Crystal record: Rb2PdPtO4 (C2)

This crystal was modelled from Rb2PdPtO4 (Amm2) by rearranging the Pd and Pt atoms into a pattern of space group C2.

We optimised the atoms and lattice with plane-wave r2SCAN in VASP, keeping the symmetry. For comparison we relaxed it with the machine-learned potential SevenNet-0.

Computing times, on virtual CPUs of a shared Intel Xeon server
Method | k-points | One run
r2SCAN (VASP) | 5×4×4 | not given
r2SCAN (GPAW) | 5×4×4 | 2.5 h on 8 CPUs
TASK (VASP) | 5×4×4 | not given
SevenNet-0 | n/a | under 1 s on 1 CPU
PBEsol+DMFT (w2dynamics) | 6×4×4 | not given
One run is the wall time to compute the 24-atom cell from scratch, at fixed geometry with those k-points, plus any analysis of its bands, orbitals and charges, which differs between methods. DMFT's k-points and times are for primitive cells, which can have fewer atoms, and one run covers its bands and all the iterations of its loop.

The density of states is a broadened average over interpolated bands, and can be 20% or more from the value at the Fermi level itself.

Monoclinic, C2 (No. 5), with a = 12.911 Å, b = 12.040 Å, c = 7.661 Å, β = 119.8°
O 4c (0.0839, 0.2468, 0.914), 4c (0.2463, 0.2452, 0.752), 4c (0.4170, 0.2435, 0.582), 4c (0.0807, 0.0323, 0.919), 4c (0.2498, 0.0339, 0.749), 4c (0.4138, 0.0356, 0.584)
Rb 4c (0.3300, 0.3364, 0.161), 2b (0, 0.3340, 1/2), 2a (0, 0.4414, 0), 4c (0.1635, 0.9439, 0.328)
Pd 4c (0.1641, 0.1369, 0.834), 2a (0, 0.1423, 0)
Pt 2b (0, 0.6372, 1/2), 4c (0.3308, 0.1421, 0.667)

At 0 K, SevenNet-0 finds no imaginary vibration at the zone centre.

Property | r2SCAN | SevenNet-0
Formation energy (eV/atom) | −1.022 | −0.955
Volume per atom (Å³) | 21.52 | 22.57
Bulk modulus (GPa) | n/a | 30
Density of states within 0.4 eV of E_F (states/eV per atom) | 0.60 | n/a

It has no band gap in r2SCAN, and the states at the Fermi level are mainly O p, Pt d and Pd d. The hybrid HSE06 in the program VASP has no result, as it failed a test of convergence. Dynamical mean-field theory (PBEsol+DMFT in w2dynamics; U = 5.2 eV and J = 0.7 eV on Pd d; a static U of 8 eV on O p) describes the paramagnet at 600 K. Such results depend on U and J, and some true Mott insulators stay metals. The paramagnet is a Fermi liquid. It has a mass enhancement of 1.0 and no large unscreened d moment.